Rh8Ni (I4/mmm)

The starting structure is a calculated one from the Alexandria database (agm002297129).

PBEsol: plane-wave DFT (VASP), gave the structure
SevenNet-l3i5: machine-learned potential, relaxed for itself

Computing times, on virtual CPUs of a shared AMD EPYC server
Method | k-points | One run
PBEsol (VASP) | 9×9×9 | 2.6 min on 6 CPUs
r2SCAN (VASP) | 9×9×9 | 9.3 min on 16 CPUs
r2SCAN-L (VASP) | 9×9×9 | 2.8 min on 12 CPUs
SevenNet-l3i5 | n/a | under 1 s on 1 CPU
One run is the wall time to compute the 9-atom cell from scratch, at fixed geometry with those k-points, plus any analysis of its bands, orbitals and charges, which differs between methods.

The properties listed below are for a state with no moment on Ni. The density of states is a broadened average over interpolated bands, and can be 20% or more from the value at the Fermi level itself.

data_Rh8Ni
_symmetry_space_group_name_H-M 'I4/mmm'
_symmetry_Int_Tables_number 139
_cell_length_a 7.96
_cell_length_b 7.96
_cell_length_c 3.754
_cell_angle_alpha 90
_cell_angle_beta 90
_cell_angle_gamma 90
loop_
_atom_site_label
_atom_site_fract_x
_atom_site_fract_y
_atom_site_fract_z
Ni1 0 0 0
Rh1 0.334 0.334 0
Rh2 0 0.3326 0

Formation energy (eV/atom): PBEsol gives 0.028, SevenNet-l3i5 gives 0.016
Volume per atom (Å³): PBEsol gives 13.21, SevenNet-l3i5 gives 13.94
Bulk modulus (GPa): SevenNet-l3i5 gives 275
Density of states at E_F (states/eV per atom): PBEsol gives 1.52

It has no band gap in PBEsol, and the states at the Fermi level are mainly Rh d. The tight-binding model GFN1-xTB disagrees on the bulk modulus, giving 173 GPa.

At 0 K, SevenNet-l3i5 finds no imaginary vibration in a supercell of 72 atoms. In PBEsol it is unstable against its elements.